Relaxed structures: YMn2GeC

In YMn2GeC, the spins of the Mn atoms were started parallel, alternating in sign from one plane of Mn to the next, or absent. Indices refer to the conventional cell of the ordered crystal (Cmcm). The atoms, the lattice and the sizes of the moments relaxed in each state.

YMn2GeC (Cmcm), spins ferromagnetic, relaxed in PBEsol:
{"group": "Cmcm", "cell": {"a": 3.706, "b": 10.53, "c": 7.039}, "sites": [["C", "4a", 0, 0, 0], ["Ge", "4c", 0, 0.262, 0.75], ["Mn", "8f", 0, 0.1663, 0.062], ["Y", "4c", 0, 0.4584, 0.25]]}

YMn2GeC (Cmcm), spins alternating (100) planes, relaxed in PBEsol:
{"group": "Cmcm", "cell": {"a": 3.738, "b": 10.519, "c": 6.991}, "sites": [["C", "4a", 0, 0, 0], ["Ge", "4c", 0, 0.262, 0.75], ["Mn", "8f", 0, 0.1663, 0.0635], ["Y", "4c", 0, 0.4569, 0.25]]}

YMn2GeC (Cmcm), no spin, relaxed in PBEsol:
{"group": "Cmcm", "cell": {"a": 3.861, "b": 10.375, "c": 6.748}, "sites": [["C", "4a", 0, 0, 0], ["Ge", "4c", 0, 0.2646, 0.75], ["Mn", "8f", 0, 0.1669, 0.0719], ["Y", "4c", 0, 0.4536, 0.25]]}
